Relaxed structures: CdIn2Se4

Biaxial strain was applied to CdIn2Se4 in the (001) plane. Positive strain is tensile. The atoms and the rest of the lattice relaxed, so that the only stress is the imposed one.

CdIn2Se4 (P-42m), -0.5% biaxial strain in the (001) plane, relaxed in r2SCAN (VASP):
{"group": "P-42m", "cell": {"a": 5.807, "c": 6.065}, "sites": [["Cd", "1a", 0, 0, 0], ["In", "2f", 0, 0.5, 0.5], ["Se", "4n", 0.2728, 0.2728, 0.2362]]}

CdIn2Se4 (P-42m), -0.5% biaxial strain in the (001) plane, relaxed in PBEsol (VASP):
{"group": "P-42m", "cell": {"a": 5.753, "c": 5.956}, "sites": [["Cd", "1a", 0, 0, 0], ["In", "2f", 0, 0.5, 0.5], ["Se", "4n", 0.2776, 0.2776, 0.2292]]}

CdIn2Se4 (P-42m), +0.5% biaxial strain in the (001) plane, relaxed in r2SCAN (VASP):
{"group": "P-42m", "cell": {"a": 5.865, "c": 5.996}, "sites": [["Cd", "1a", 0, 0, 0], ["In", "2f", 0, 0.5, 0.5], ["Se", "4n", 0.2718, 0.2718, 0.2359]]}

CdIn2Se4 (P-42m), +0.5% biaxial strain in the (001) plane, relaxed in PBEsol (VASP):
{"group": "P-42m", "cell": {"a": 5.811, "c": 5.887}, "sites": [["Cd", "1a", 0, 0, 0], ["In", "2f", 0, 0.5, 0.5], ["Se", "4n", 0.2765, 0.2765, 0.2288]]}

CdIn2Se4 (P-42m), +1% biaxial strain in the (001) plane, relaxed in r2SCAN (VASP):
{"group": "P-42m", "cell": {"a": 5.894, "c": 5.961}, "sites": [["Cd", "1a", 0, 0, 0], ["In", "2f", 0, 0.5, 0.5], ["Se", "4n", 0.2713, 0.2713, 0.2358]]}

CdIn2Se4 (P-42m), +1% biaxial strain in the (001) plane, relaxed in PBEsol (VASP):
{"group": "P-42m", "cell": {"a": 5.84, "c": 5.851}, "sites": [["Cd", "1a", 0, 0, 0], ["In", "2f", 0, 0.5, 0.5], ["Se", "4n", 0.2759, 0.2759, 0.2285]]}

CdIn2Se4 (P-42m), +1% biaxial strain in the (001) plane, other dimensions held, relaxed in r2SCAN (VASP):
{"group": "P-42m", "cell": {"a": 5.894, "c": 6.028}, "sites": [["Cd", "1a", 0, 0, 0], ["In", "2f", 0, 0.5, 0.5], ["Se", "4n", 0.2704, 0.2704, 0.2377]]}

CdIn2Se4 (P-42m), +1% biaxial strain in the (001) plane, other dimensions held, relaxed in PBEsol (VASP):
{"group": "P-42m", "cell": {"a": 5.84, "c": 5.926}, "sites": [["Cd", "1a", 0, 0, 0], ["In", "2f", 0, 0.5, 0.5], ["Se", "4n", 0.2748, 0.2748, 0.2308]]}
